Relaxed structures: RuInO4

In RuInO4, every O atom was replaced by S or Se. Each began in the structure of RuInO4, and the atoms and the lattice relaxed within its symmetry.

RuInS4 (P21/c), relaxed in PBEsol (Quantum ESPRESSO):
{"group": "P2_1/c", "cell": {"a": 6.045, "b": 6.04, "c": 6.099, "beta": 103.06}, "sites": [["In", "2a", 0, 0, 0], ["Ru", "2d", 0.5, 0, 0.5], ["S", "4e", 0.1221, 0.0986, 0.4229], ["S", "4e", 0.4201, 0.6418, 0.6276]]}

RuInSe4 (P21/c), relaxed in PBEsol (Quantum ESPRESSO):
{"group": "P2_1/c", "cell": {"a": 7.031, "b": 6.151, "c": 6.169, "beta": 105.78}, "sites": [["In", "2a", 0, 0, 0], ["Ru", "2d", 0.5, 0, 0.5], ["Se", "4e", 0.1539, 0.1014, 0.4276], ["Se", "4e", 0.417, 0.6291, 0.606]]}
